Relaxed structures: Cu2HgSnSe4

One point defect at a time was put into Cu2HgSnSe4: Se vacancy; Se-on-Sn antisite; Se interstitial. The perfect cell has 32 atoms. Its lattice was held, and the atoms relaxed.

A neutral Se vacancy in Cu2HgSnSe4 (I-42m), 32-atom cell, relaxed in PBEsol (VASP):
31
Lattice="5.8243 -5.8243 0 -5.8243 -5.8243 0 -5.8243 0 -11.4233" pbc="T T T"
Se -1.408 -7.232 -10.108
Se -7.338 -7.338 -9.981
Se -4.347 -4.347 -9.89
Hg -4.713 -10.537 -9.774
Cu -2.922 -5.969 -8.813
Cu -5.969 -2.922 -8.813
Cu -6.127 -8.622 -8.411
Cu -8.622 -6.127 -8.411
Se -4.409 -7.305 -7.454
Se -7.305 -4.409 -7.454
Se -1.516 -4.527 -7.415
Se -4.527 -1.516 -7.415
Sn -5.865 -5.865 -5.809
Hg -2.942 -2.942 -5.754
Hg -2.96 -8.784 -5.741
Sn -0.035 -5.859 -5.698
Se -1.484 -7.308 -4.088
Se -4.45 -4.45 -4.147
Se -1.451 -1.451 -4.138
Se 1.406 -4.418 -4.042
Cu -0.076 -8.828 -2.84
Cu -3.004 -5.9 -2.84
Cu 2.972 -5.778 -2.829
Cu 0.046 -2.853 -2.829
Se 1.5 -7.365 -1.741
Se -1.541 -4.325 -1.741
Se -1.366 -10.314 -1.495
Se -4.49 -7.19 -1.495
Sn -2.961 -8.785 -0.214
Hg 0.029 -5.796 -0.177
Sn -2.98 -2.98 0

A neutral Se-on-Sn antisite in Cu2HgSnSe4 (I-42m), 32-atom cell, relaxed in PBEsol (VASP):
{"group": "I-4m2", "cell": {"a": 8.237, "c": 22.847}, "sites": [["Cu", "16j", 0.2488, 0.2495, 0.1248], ["Hg", "4e", 0, 0, 0.2504], ["Hg", "4f", 0, 0.5, 0.5047], ["Se", "2b", 0, 0, 0.5], ["Se", "8i", 0, 0.2417, 0.5744], ["Se", "8i", 0, 0.2476, 0.0704], ["Se", "8i", 0, 0.2551, 0.8218], ["Se", "8i", 0, 0.2561, 0.3216], ["Sn", "2a", 0, 0, 0], ["Sn", "2c", 0, 0.5, 0.25], ["Sn", "2d", 0, 0.5, 0.75]]}

A neutral Se interstitial in Cu2HgSnSe4 (I-42m), 32-atom cell, relaxed in PBEsol (VASP):
33
Lattice="5.8243 -5.8243 0 -5.8243 -5.8243 0 -5.8243 0 -11.4233" pbc="T T T"
Se -4.374 -10.104 -9.922
Se -7.211 -7.382 -9.918
Se -1.454 -7.191 -9.921
Se -4.174 -4.351 -9.919
Cu -8.84 -5.981 -9.056
Cu -5.576 -2.724 -9.055
Cu -5.769 -8.733 -8.544
Cu -2.824 -5.794 -8.544
Se -4.434 -7.126 -7.419
Se -1.367 -4.368 -7.343
Se -4.279 -1.454 -7.316
Se -8.262 -5.153 -6.954
Se -6.404 -3.297 -6.953
Sn -5.904 -5.655 -5.816
Sn 0.066 -5.803 -5.731
Hg -2.796 -2.938 -5.561
Hg -3.138 -8.425 -5.547
Se -4.316 -4.455 -4.063
Se -1.282 -1.416 -4.062
Se -1.348 -7.172 -4.028
Se 1.433 -4.387 -4.027
Cu 0.123 -8.708 -2.961
Cu 2.967 -5.861 -2.96
Cu -2.834 -5.798 -2.808
Cu 0.06 -2.9 -2.807
Se -1.447 -10.116 -1.846
Se -4.283 -7.277 -1.653
Se 1.541 -7.28 -1.698
Se -1.432 -4.304 -1.62
Hg -0.018 -11.544 -0.175
Sn -2.81 -8.748 -0.149
Hg 0.068 -5.802 -0.056
Sn -2.872 -2.865 -0.06
